Relaxed structures: GaAlO3

Biaxial strain was applied to GaAlO3 in the (001) plane. Positive strain is tensile. Indices refer to the conventional cell of the ordered crystal (Cm). The atoms and the rest of the lattice relaxed, so that the only stress is the imposed one.

GaAlO3 (Cm), -1% biaxial strain in the (001) plane, relaxed in PBE (VASP):
{"group": "Cm", "cell": {"a": 12.1, "b": 2.981, "c": 5.803, "beta": 103.64}, "sites": [["Al", "2a", 0.3418, 0, 0.6852], ["Al", "2a", 0.4057, 0.5, 0.2006], ["Ga", "2a", 0.0898, 0, 0.797], ["Ga", "2a", 0.1573, 0.5, 0.3183], ["O", "2a", 0.1684, 0, 0.11], ["O", "2a", 0.1776, 0, 0.5698], ["O", "2a", 0.3312, 0.5, 0.4398], ["O", "2a", 0.3396, 0.5, 0.8902], ["O", "2a", 0.4892, 0, 0.2495], ["O", "2a", 0.4995, 0, 0.7395]]}

GaAlO3 (Cm), -2% biaxial strain in the (001) plane, relaxed in PBE (VASP):
{"group": "Cm", "cell": {"a": 11.978, "b": 2.951, "c": 5.838, "beta": 103.59}, "sites": [["Al", "2a", 0.097, 0, 0.8021], ["Al", "2a", 0.1581, 0.5, 0.3161], ["Ga", "2a", 0.3432, 0, 0.6806], ["Ga", "2a", 0.4077, 0.5, 0.1994], ["O", "2a", 0.0117, 0.5, 0.7534], ["O", "2a", 0.1625, 0, 0.1113], ["O", "2a", 0.1681, 0, 0.5583], ["O", "2a", 0.3233, 0.5, 0.4318], ["O", "2a", 0.3286, 0.5, 0.8884], ["O", "2a", 0.4997, 0, 0.2585]]}

GaAlO3 (Cm), -3% biaxial strain in the (001) plane, relaxed in PBE (VASP):
{"group": "Cm", "cell": {"a": 11.856, "b": 2.921, "c": 5.88, "beta": 103.6}, "sites": [["Al", "2a", 0.3422, 0, 0.6822], ["Al", "2a", 0.3997, 0.5, 0.1945], ["Ga", "2a", 0.0953, 0, 0.8046], ["Ga", "2a", 0.156, 0.5, 0.3209], ["O", "2a", 0.0015, 0.5, 0.7448], ["O", "2a", 0.1749, 0, 0.1139], ["O", "2a", 0.1756, 0, 0.5662], ["O", "2a", 0.3329, 0.5, 0.4437], ["O", "2a", 0.335, 0.5, 0.8863], ["O", "2a", 0.487, 0, 0.2428]]}

GaAlO3 (Cm), -3% biaxial strain in the (001) plane, other dimensions held, relaxed in PBE (VASP):
{"group": "Cm", "cell": {"a": 11.855, "b": 2.921, "c": 5.763, "beta": 103.36}, "sites": [["Al", "2a", 0.3412, 0, 0.6834], ["Al", "2a", 0.4021, 0.5, 0.197], ["Ga", "2a", 0.0926, 0, 0.8022], ["Ga", "2a", 0.1569, 0.5, 0.3194], ["O", "2a", 0.1751, 0, 0.1117], ["O", "2a", 0.1758, 0, 0.5665], ["O", "2a", 0.3327, 0.5, 0.4438], ["O", "2a", 0.3349, 0.5, 0.8883], ["O", "2a", 0.4887, 0, 0.2444], ["O", "2a", 0.4998, 0, 0.7433]]}
